Relaxed structures: Y3Sc4InN8

Hydrostatic pressure was applied to Y3Sc4InN8. The atoms and the lattice relaxed at each pressure.

Y3Sc4InN8 (Pm), at 1.5 GPa, relaxed in PBE (VASP):
{"group": "Pm", "cell": {"a": 5.763, "b": 3.315, "c": 10.927, "beta": 99.82}, "sites": [["In", "1b", 0.755, 0.5, 0.7535], ["N", "1a", 0.1248, 0, 0.3759], ["N", "1a", 0.3605, 0, 0.1273], ["N", "1a", 0.6278, 0, 0.8723], ["N", "1a", 0.8895, 0, 0.622], ["N", "1b", 0.1282, 0.5, 0.8745], ["N", "1b", 0.3487, 0.5, 0.6283], ["N", "1b", 0.6234, 0.5, 0.376], ["N", "1b", 0.8922, 0.5, 0.1194], ["Sc", "1a", 0.0081, 0, 0.0012], ["Sc", "1a", 0.2355, 0, 0.7473], ["Sc", "1b", 0.0039, 0.5, 0.5022], ["Sc", "1b", 0.2484, 0.5, 0.2491], ["Y", "1a", 0.4994, 0, 0.5053], ["Y", "1a", 0.7541, 0, 0.251], ["Y", "1b", 0.5004, 0.5, 0.9947]]}

Y3Sc4InN8 (Pm), at 3 GPa, relaxed in PBE (VASP):
{"group": "Pm", "cell": {"a": 5.746, "b": 3.306, "c": 10.897, "beta": 99.83}, "sites": [["In", "1b", 0.7547, 0.5, 0.7532], ["N", "1a", 0.1249, 0, 0.3759], ["N", "1a", 0.3605, 0, 0.1274], ["N", "1a", 0.6277, 0, 0.8722], ["N", "1a", 0.8897, 0, 0.622], ["N", "1b", 0.128, 0.5, 0.8745], ["N", "1b", 0.3492, 0.5, 0.6285], ["N", "1b", 0.6235, 0.5, 0.3761], ["N", "1b", 0.8922, 0.5, 0.1194], ["Sc", "1a", 0.0077, 0, 0.0009], ["Sc", "1a", 0.2359, 0, 0.7475], ["Sc", "1b", 0.0037, 0.5, 0.5022], ["Sc", "1b", 0.2484, 0.5, 0.2492], ["Y", "1a", 0.4995, 0, 0.5054], ["Y", "1a", 0.754, 0, 0.2509], ["Y", "1b", 0.5004, 0.5, 0.9949]]}

Y3Sc4InN8 (Pm), at 6 GPa, relaxed in PBE (VASP):
{"group": "Pm", "cell": {"a": 5.715, "b": 3.29, "c": 10.841, "beta": 99.86}, "sites": [["In", "1b", 0.7542, 0.5, 0.7527], ["N", "1a", 0.1251, 0, 0.3759], ["N", "1a", 0.3604, 0, 0.1275], ["N", "1a", 0.6275, 0, 0.8721], ["N", "1a", 0.8899, 0, 0.6219], ["N", "1b", 0.1277, 0.5, 0.8745], ["N", "1b", 0.3499, 0.5, 0.6289], ["N", "1b", 0.6237, 0.5, 0.3762], ["N", "1b", 0.8921, 0.5, 0.1192], ["Sc", "1a", 0.007, 0, 0.0005], ["Sc", "1a", 0.2367, 0, 0.7479], ["Sc", "1b", 0.0035, 0.5, 0.5021], ["Sc", "1b", 0.2485, 0.5, 0.2494], ["Y", "1a", 0.4997, 0, 0.5056], ["Y", "1a", 0.7539, 0, 0.2507], ["Y", "1b", 0.5003, 0.5, 0.9951]]}
